Relaxed structures: LiCH3O3

Biaxial strain was applied to LiCH3O3 in the (001) plane. Positive strain is tensile. Indices refer to the conventional cell of the ordered crystal (Pna21). The atoms and the rest of the lattice relaxed, so that the only stress is the imposed one.

LiCH3O3 (Pna21), relaxed in r2SCAN+rVV10:
{"group": "Pna2_1", "cell": {"a": 9.901, "b": 6.215, "c": 4.764}, "sites": [["C", "4a", 0.2008, 0.1096, 0.2464], ["H", "4a", 0.0197, 0.5201, 0.3451], ["H", "4a", 0.1276, 0.6042, 0.1245], ["H", "4a", 0.2086, 0.6513, 0.6223], ["Li", "4a", 0.0514, 0.1141, 0.7287], ["O", "4a", 0.03, 0.6055, 0.1732], ["O", "4a", 0.0919, 0.0813, 0.1167], ["O", "4a", 0.2141, 0.0953, 0.5084]]}

LiCH3O3 (Pna21), -0.5% biaxial strain in the (001) plane, relaxed in PBE+D3(BJ) (doubtful):
{"group": "Pna2_1", "cell": {"a": 9.868, "b": 6.365, "c": 4.844}, "sites": [["C", "4a", 0.2024, 0.11, 0.2455], ["H", "4a", 0.0201, 0.5209, 0.3462], ["H", "4a", 0.1281, 0.6034, 0.124], ["H", "4a", 0.2067, 0.6573, 0.6261], ["Li", "4a", 0.051, 0.117, 0.7303], ["O", "4a", 0.0292, 0.6039, 0.1743], ["O", "4a", 0.0942, 0.0761, 0.1137], ["O", "4a", 0.2145, 0.0951, 0.505]]}

LiCH3O3 (Pna21), -1% biaxial strain in the (001) plane, relaxed in PBE+D3(BJ) (doubtful):
{"group": "Pna2_1", "cell": {"a": 9.818, "b": 6.333, "c": 4.864}, "sites": [["C", "4a", 0.2032, 0.11, 0.2449], ["H", "4a", 0.0202, 0.5206, 0.3473], ["H", "4a", 0.1282, 0.6028, 0.1243], ["H", "4a", 0.2051, 0.6579, 0.6273], ["Li", "4a", 0.0515, 0.1165, 0.7303], ["O", "4a", 0.029, 0.6033, 0.1755], ["O", "4a", 0.0948, 0.0761, 0.1121], ["O", "4a", 0.2145, 0.0945, 0.5035]]}

LiCH3O3 (Pna21), -1.5% biaxial strain in the (001) plane, relaxed in PBE+D3(BJ) (doubtful):
{"group": "Pna2_1", "cell": {"a": 9.769, "b": 6.301, "c": 4.883}, "sites": [["C", "4a", 0.2039, 0.11, 0.2443], ["H", "4a", 0.0204, 0.5203, 0.3484], ["H", "4a", 0.1283, 0.6022, 0.1245], ["H", "4a", 0.2036, 0.6584, 0.6285], ["Li", "4a", 0.0518, 0.116, 0.7303], ["O", "4a", 0.0288, 0.6027, 0.1767], ["O", "4a", 0.0954, 0.0761, 0.1105], ["O", "4a", 0.2145, 0.094, 0.5019]]}

LiCH3O3 (Pna21), -1.5% biaxial strain in the (001) plane, relaxed in r2SCAN+rVV10:
{"group": "Pna2_1", "cell": {"a": 9.768, "b": 6.112, "c": 4.822}, "sites": [["C", "4a", 0.2029, 0.1079, 0.2444], ["H", "4a", 0.0202, 0.5187, 0.3482], ["H", "4a", 0.1282, 0.6014, 0.1254], ["H", "4a", 0.2039, 0.6495, 0.6261], ["Li", "4a", 0.0525, 0.1122, 0.7289], ["O", "4a", 0.0297, 0.6036, 0.1768], ["O", "4a", 0.0937, 0.0813, 0.1117], ["O", "4a", 0.2138, 0.092, 0.5036]]}

LiCH3O3 (Pna21), -1.5% biaxial strain in the (001) plane, other dimensions held, relaxed in PBE+D3(BJ) (doubtful):
{"group": "Pna2_1", "cell": {"a": 9.769, "b": 6.301, "c": 4.825}, "sites": [["C", "4a", 0.2042, 0.11, 0.244], ["H", "4a", 0.0194, 0.5206, 0.3506], ["H", "4a", 0.1279, 0.6024, 0.1247], ["H", "4a", 0.2038, 0.6581, 0.6252], ["Li", "4a", 0.0515, 0.1165, 0.7287], ["O", "4a", 0.0281, 0.6028, 0.1763], ["O", "4a", 0.095, 0.0764, 0.1112], ["O", "4a", 0.2158, 0.0941, 0.5045]]}
